Relaxed structures: La2YNi9

Shear strain was applied to La2YNi9 between [0001] and [1-100]. The strain is the decrease of the right angle between them, in hundredths of a radian. Indices refer to the conventional cell of the ordered crystal (R-3m). Only the atoms relaxed in the strained cells.

La2YNi9 (R-3m), relaxed in PBEsol (VASP):
{"group": "R-3m", "cell": {"a": 4.91, "c": 24.713}, "sites": [["La", "6c", 0, 0, 0.138], ["Ni", "3b", 0, 0, 0.5], ["Ni", "6c", 0, 0, 0.3326], ["Ni", "18h", 0.0013, 0.5007, 0.0793], ["Y", "3a", 0, 0, 0]]}

La2YNi9 (R-3m), +1.12% shear strain between [0001] and [1-100], relaxed in r2SCAN (VASP):
{"group": "C2/m", "cell": {"a": 8.557, "b": 4.94, "c": 8.774, "beta": 108.33}, "sites": [["La", "4i", 0.1377, 0, 0.412], ["Ni", "2d", 0, 0.5, 0.5], ["Ni", "4i", 0.0773, 0.5, 0.2361], ["Ni", "4i", 0.1677, 0.5, 0.0024], ["Ni", "8j", 0.171, 0.2507, 0.7637], ["Y", "2a", 0, 0, 0]]}

La2YNi9 (R-3m), +1.12% shear strain between [0001] and [1-100], relaxed in PBEsol (VASP):
{"group": "C2/m", "cell": {"a": 8.503, "b": 4.909, "c": 8.681, "beta": 108.41}, "sites": [["La", "4i", 0.1383, 0, 0.414], ["Ni", "2d", 0, 0.5, 0.5], ["Ni", "4i", 0.078, 0.5, 0.2377], ["Ni", "4i", 0.1677, 0.5, 0.0021], ["Ni", "8j", 0.1704, 0.2505, 0.7619], ["Y", "2a", 0, 0, 0]]}

La2YNi9 (R-3m), +2.25% shear strain between [0001] and [1-100], relaxed in r2SCAN (VASP):
{"group": "C2/m", "cell": {"a": 8.558, "b": 4.94, "c": 8.743, "beta": 107.75}, "sites": [["La", "4i", 0.1381, 0, 0.412], ["Ni", "2d", 0, 0.5, 0.5], ["Ni", "4i", 0.0766, 0.5, 0.2359], ["Ni", "4i", 0.168, 0.5, 0.0023], ["Ni", "8j", 0.171, 0.2501, 0.7636], ["Y", "2a", 0, 0, 0]]}

La2YNi9 (R-3m), +2.25% shear strain between [0001] and [1-100], relaxed in PBEsol (VASP):
{"group": "C2/m", "cell": {"a": 8.504, "b": 4.909, "c": 8.651, "beta": 107.83}, "sites": [["La", "4i", 0.1386, 0, 0.414], ["Ni", "2d", 0, 0.5, 0.5], ["Ni", "4i", 0.0774, 0.5, 0.2375], ["Ni", "4i", 0.1681, 0.5, 0.0021], ["Ni", "8j", 0.1705, 0.25, 0.7617], ["Y", "2a", 0, 0, 0]]}

La2YNi9 (R-3m), +3.38% shear strain between [0001] and [1-100], relaxed in r2SCAN (VASP):
{"group": "C2/m", "cell": {"a": 8.558, "b": 4.94, "c": 8.713, "beta": 107.16}, "sites": [["La", "4i", 0.1384, 0, 0.412], ["Ni", "2d", 0, 0.5, 0.5], ["Ni", "4i", 0.076, 0.5, 0.2357], ["Ni", "4i", 0.1684, 0.5, 0.0023], ["Ni", "8j", 0.171, 0.2496, 0.7634], ["Y", "2a", 0, 0, 0]]}

La2YNi9 (R-3m), +3.38% shear strain between [0001] and [1-100], relaxed in PBEsol (VASP):
{"group": "C2/m", "cell": {"a": 8.504, "b": 4.909, "c": 8.621, "beta": 107.25}, "sites": [["La", "4i", 0.1389, 0, 0.4139], ["Ni", "2d", 0, 0.5, 0.5], ["Ni", "4i", 0.0767, 0.5, 0.2371], ["Ni", "4i", 0.1687, 0.5, 0.0021], ["Ni", "8j", 0.1704, 0.2495, 0.7615], ["Y", "2a", 0, 0, 0]]}
